Relaxed structures: HfZrTi2N4

In HfZrTi2N4, every Zr atom was replaced by V, Mo or Ta. Each began in the structure of HfZrTi2N4, and the atoms and the lattice relaxed within its symmetry.

HfZrTi2N4 (Pmm2), relaxed in r2SCAN (our DFT code):
{"group": "Pmm2", "cell": {"a": 3.056, "b": 5.285, "c": 5.295}, "sites": [["Hf", "1b", 0, 0.5, 0.6668], ["N", "2g", 0, 0.2387, 0.997], ["N", "2h", 0.5, 0.2397, 0.503], ["Ti", "1a", 0, 0, 0.3335], ["Ti", "1c", 0.5, 0, 0.8332], ["Zr", "1d", 0.5, 0.5, 0.1668]]}

HfZrTi2N4 (Pmm2), relaxed in optB86b-vdW (VASP):
{"group": "Pmm2", "cell": {"a": 3.053, "b": 5.279, "c": 5.289}, "sites": [["Hf", "1b", 0, 0.5, 0.6668], ["N", "2g", 0, 0.2386, 0.9969], ["N", "2h", 0.5, 0.2397, 0.503], ["Ti", "1a", 0, 0, 0.3334], ["Ti", "1c", 0.5, 0, 0.8331], ["Zr", "1d", 0.5, 0.5, 0.1668]]}

HfZrTi2N4 (Pmm2), relaxed in r2SCAN+D3(BJ)+SOC (our DFT code):
{"group": "Pmm2", "cell": {"a": 3.043, "b": 5.265, "c": 5.273}, "sites": [["Hf", "1b", 0, 0.5, 0.6668], ["N", "2g", 0, 0.2385, 0.997], ["N", "2h", 0.5, 0.2396, 0.503], ["Ti", "1a", 0, 0, 0.3335], ["Ti", "1c", 0.5, 0, 0.8331], ["Zr", "1d", 0.5, 0.5, 0.1668]]}

HfZrTi2N4 (Pmm2), relaxed in OFR2 (VASP):
{"group": "Pmm2", "cell": {"a": 3.046, "b": 5.265, "c": 5.278}, "sites": [["Hf", "1b", 0, 0.5, 0.6668], ["N", "2g", 0, 0.2382, 0.9966], ["N", "2h", 0.5, 0.2395, 0.5033], ["Ti", "1a", 0, 0, 0.3336], ["Ti", "1c", 0.5, 0, 0.8331], ["Zr", "1d", 0.5, 0.5, 0.1667]]}

HfZrTi2N4 (Pmm2), relaxed in HSE06 (our DFT code):
{"group": "Pmm2", "cell": {"a": 3.046, "b": 5.248, "c": 5.275}, "sites": [["Hf", "1b", 0, 0.5, 0.6666], ["N", "2g", 0, 0.2382, 0.9979], ["N", "2h", 0.5, 0.239, 0.5023], ["Ti", "1a", 0, 0, 0.3335], ["Ti", "1c", 0.5, 0, 0.8332], ["Zr", "1d", 0.5, 0.5, 0.1663]]}

HfVTi2N4 (Pmm2), relaxed in PBEsol (our DFT code):
{"group": "Pmm2", "cell": {"a": 2.937, "b": 5.175, "c": 5.07}, "sites": [["Hf", "1b", 0, 0.5, 0.6659], ["N", "2g", 0, 0.2495, 0.0101], ["N", "2h", 0.5, 0.2439, 0.4903], ["Ti", "1a", 0, 0, 0.331], ["Ti", "1c", 0.5, 0, 0.8372], ["V", "1d", 0.5, 0.5, 0.1652]]}

HfVTi2N4 (Pmm2), relaxed in optB86b-vdW (VASP):
{"group": "Pmm2", "cell": {"a": 2.953, "b": 5.219, "c": 5.094}, "sites": [["Hf", "1b", 0, 0.5, 0.6658], ["N", "2g", 0, 0.2493, 0.009], ["N", "2h", 0.5, 0.2443, 0.4917], ["Ti", "1a", 0, 0, 0.3311], ["Ti", "1c", 0.5, 0, 0.8372], ["V", "1d", 0.5, 0.5, 0.1645]]}

HfVTi2N4 (Pmm2), relaxed in r2SCAN+D3(BJ)+SOC (our DFT code):
{"group": "Pmm2", "cell": {"a": 2.94, "b": 5.2, "c": 5.074}, "sites": [["Hf", "1b", 0, 0.5, 0.6661], ["N", "2g", 0, 0.2486, 0.0092], ["N", "2h", 0.5, 0.2439, 0.4917], ["Ti", "1a", 0, 0, 0.3314], ["Ti", "1c", 0.5, 0, 0.8369], ["V", "1d", 0.5, 0.5, 0.1639]]}

HfVTi2N4 (Pmm2), relaxed in OFR2 (VASP):
{"group": "Pmm2", "cell": {"a": 2.946, "b": 5.203, "c": 5.083}, "sites": [["Hf", "1b", 0, 0.5, 0.666], ["N", "2g", 0, 0.249, 0.0091], ["N", "2h", 0.5, 0.2443, 0.4917], ["Ti", "1a", 0, 0, 0.3312], ["Ti", "1c", 0.5, 0, 0.837], ["V", "1d", 0.5, 0.5, 0.1643]]}

HfVTi2N4 (Pmm2), relaxed in HSE06 (our DFT code):
{"group": "Pmm2", "cell": {"a": 2.939, "b": 5.198, "c": 5.073}, "sites": [["Hf", "1b", 0, 0.5, 0.6661], ["N", "2g", 0, 0.2472, 0.0096], ["N", "2h", 0.5, 0.2422, 0.4927], ["Ti", "1a", 0, 0, 0.3307], ["Ti", "1c", 0.5, 0, 0.8357], ["V", "1d", 0.5, 0.5, 0.1629]]}

HfMoTi2N4 (Pmm2), relaxed in PBEsol (our DFT code):
{"group": "Pmm2", "cell": {"a": 2.943, "b": 5.297, "c": 5.096}, "sites": [["Hf", "1b", 0, 0.5, 0.6662], ["Mo", "1d", 0.5, 0.5, 0.1644], ["N", "2g", 0, 0.2456, 0.0078], ["N", "2h", 0.5, 0.2425, 0.4938], ["Ti", "1a", 0, 0, 0.332], ["Ti", "1c", 0.5, 0, 0.8343]]}

HfMoTi2N4 (Pmm2), relaxed in optB86b-vdW (VASP):
{"group": "Pmm2", "cell": {"a": 2.957, "b": 5.34, "c": 5.118}, "sites": [["Hf", "1b", 0, 0.5, 0.6661], ["Mo", "1d", 0.5, 0.5, 0.1639], ["N", "2g", 0, 0.246, 0.007], ["N", "2h", 0.5, 0.2432, 0.4947], ["Ti", "1a", 0, 0, 0.3321], ["Ti", "1c", 0.5, 0, 0.8346]]}

HfMoTi2N4 (Pmm2), relaxed in r2SCAN+D3(BJ)+SOC (our DFT code):
{"group": "Pmm2", "cell": {"a": 2.947, "b": 5.328, "c": 5.1}, "sites": [["Hf", "1b", 0, 0.5, 0.6662], ["Mo", "1d", 0.5, 0.5, 0.1634], ["N", "2g", 0, 0.2451, 0.0067], ["N", "2h", 0.5, 0.2425, 0.495], ["Ti", "1a", 0, 0, 0.3316], ["Ti", "1c", 0.5, 0, 0.8353]]}

HfMoTi2N4 (Pmm2), relaxed in OFR2 (VASP):
{"group": "Pmm2", "cell": {"a": 2.952, "b": 5.33, "c": 5.106}, "sites": [["Hf", "1b", 0, 0.5, 0.6662], ["Mo", "1d", 0.5, 0.5, 0.1636], ["N", "2g", 0, 0.2453, 0.0066], ["N", "2h", 0.5, 0.2429, 0.4951], ["Ti", "1a", 0, 0, 0.3319], ["Ti", "1c", 0.5, 0, 0.8349]]}

HfMoTi2N4 (Pmm2), relaxed in HSE06 (our DFT code):
{"group": "Pmm2", "cell": {"a": 2.945, "b": 5.328, "c": 5.097}, "sites": [["Hf", "1b", 0, 0.5, 0.6647], ["Mo", "1d", 0.5, 0.5, 0.1631], ["N", "2g", 0, 0.2459, 0.0058], ["N", "2h", 0.5, 0.2406, 0.4945], ["Ti", "1a", 0, 0, 0.3256], ["Ti", "1c", 0.5, 0, 0.846]]}

HfTaTi2N4 (Pmm2), relaxed in PBEsol (our DFT code):
{"group": "Pmm2", "cell": {"a": 2.984, "b": 5.248, "c": 5.178}, "sites": [["Hf", "1b", 0, 0.5, 0.6658], ["N", "2g", 0, 0.244, 0.0052], ["N", "2h", 0.5, 0.2411, 0.4948], ["Ta", "1d", 0.5, 0.5, 0.1681], ["Ti", "1a", 0, 0, 0.3333], ["Ti", "1c", 0.5, 0, 0.8328]]}

HfTaTi2N4 (Pmm2), relaxed in optB86b-vdW (VASP):
{"group": "Pmm2", "cell": {"a": 2.998, "b": 5.29, "c": 5.203}, "sites": [["Hf", "1b", 0, 0.5, 0.6657], ["N", "2g", 0, 0.2443, 0.0044], ["N", "2h", 0.5, 0.2418, 0.4957], ["Ta", "1d", 0.5, 0.5, 0.1681], ["Ti", "1a", 0, 0, 0.3333], ["Ti", "1c", 0.5, 0, 0.8328]]}

HfTaTi2N4 (Pmm2), relaxed in r2SCAN+D3(BJ)+SOC (our DFT code):
{"group": "Pmm2", "cell": {"a": 2.986, "b": 5.271, "c": 5.183}, "sites": [["Hf", "1b", 0, 0.5, 0.6657], ["N", "2g", 0, 0.2441, 0.0051], ["N", "2h", 0.5, 0.2415, 0.495], ["Ta", "1d", 0.5, 0.5, 0.168], ["Ti", "1a", 0, 0, 0.3336], ["Ti", "1c", 0.5, 0, 0.8325]]}

HfTaTi2N4 (Pmm2), relaxed in OFR2 (VASP):
{"group": "Pmm2", "cell": {"a": 2.991, "b": 5.277, "c": 5.189}, "sites": [["Hf", "1b", 0, 0.5, 0.6657], ["N", "2g", 0, 0.2437, 0.0042], ["N", "2h", 0.5, 0.2415, 0.4959], ["Ta", "1d", 0.5, 0.5, 0.1679], ["Ti", "1a", 0, 0, 0.3336], ["Ti", "1c", 0.5, 0, 0.8327]]}

HfTaTi2N4 (Pmm2), relaxed in HSE06 (our DFT code):
{"group": "Pmm2", "cell": {"a": 2.988, "b": 5.264, "c": 5.187}, "sites": [["Hf", "1b", 0, 0.5, 0.6655], ["N", "2g", 0, 0.2434, 0.0053], ["N", "2h", 0.5, 0.2408, 0.4949], ["Ta", "1d", 0.5, 0.5, 0.1692], ["Ti", "1a", 0, 0, 0.3322], ["Ti", "1c", 0.5, 0, 0.8325]]}

HfTaTi2N4 (Pmm2), held on the lattice of HfZrTi2N4, relaxed in r2SCAN (our DFT code):
{"group": "Pmm2", "cell": {"a": 3.056, "b": 5.285, "c": 5.295}, "sites": [["Hf", "1b", 0, 0.5, 0.6656], ["N", "2g", 0, 0.2456, 0.0059], ["N", "2h", 0.5, 0.243, 0.4942], ["Ta", "1d", 0.5, 0.5, 0.1681], ["Ti", "1a", 0, 0, 0.3335], ["Ti", "1c", 0.5, 0, 0.8326]]}

HfTaTi2N4 (Pmm2), held on the lattice of HfZrTi2N4, relaxed in PBEsol (our DFT code):
{"group": "Pmm2", "cell": {"a": 3.037, "b": 5.242, "c": 5.262}, "sites": [["Hf", "1b", 0, 0.5, 0.6656], ["N", "2g", 0, 0.2451, 0.0057], ["N", "2h", 0.5, 0.2423, 0.4943], ["Ta", "1d", 0.5, 0.5, 0.1681], ["Ti", "1a", 0, 0, 0.3332], ["Ti", "1c", 0.5, 0, 0.8332]]}

HfTaTi2N4 (Pmm2), held on the lattice of HfZrTi2N4, relaxed in optB86b-vdW (VASP):
{"group": "Pmm2", "cell": {"a": 3.053, "b": 5.279, "c": 5.289}, "sites": [["Hf", "1b", 0, 0.5, 0.6656], ["N", "2g", 0, 0.2454, 0.0049], ["N", "2h", 0.5, 0.2429, 0.4952], ["Ta", "1d", 0.5, 0.5, 0.168], ["Ti", "1a", 0, 0, 0.3333], ["Ti", "1c", 0.5, 0, 0.8329]]}

HfTaTi2N4 (Pmm2), held on the lattice of HfZrTi2N4, relaxed in r2SCAN+D3(BJ)+SOC (our DFT code):
{"group": "Pmm2", "cell": {"a": 3.043, "b": 5.265, "c": 5.273}, "sites": [["Hf", "1b", 0, 0.5, 0.6656], ["N", "2g", 0, 0.2453, 0.0057], ["N", "2h", 0.5, 0.2428, 0.4944], ["Ta", "1d", 0.5, 0.5, 0.168], ["Ti", "1a", 0, 0, 0.3335], ["Ti", "1c", 0.5, 0, 0.8326]]}

HfTaTi2N4 (Pmm2), held on the lattice of HfZrTi2N4, relaxed in OFR2 (VASP):
{"group": "Pmm2", "cell": {"a": 3.046, "b": 5.265, "c": 5.278}, "sites": [["Hf", "1b", 0, 0.5, 0.6656], ["N", "2g", 0, 0.2449, 0.0047], ["N", "2h", 0.5, 0.2427, 0.4954], ["Ta", "1d", 0.5, 0.5, 0.1679], ["Ti", "1a", 0, 0, 0.3336], ["Ti", "1c", 0.5, 0, 0.8328]]}

HfTaTi2N4 (Pmm2), held on the lattice of HfZrTi2N4, relaxed in HSE06 (our DFT code):
{"group": "Pmm2", "cell": {"a": 3.046, "b": 5.249, "c": 5.275}, "sites": [["Hf", "1b", 0, 0.5, 0.6654], ["N", "2g", 0, 0.2447, 0.0059], ["N", "2h", 0.5, 0.242, 0.4943], ["Ta", "1d", 0.5, 0.5, 0.1693], ["Ti", "1a", 0, 0, 0.3325], ["Ti", "1c", 0.5, 0, 0.8324]]}
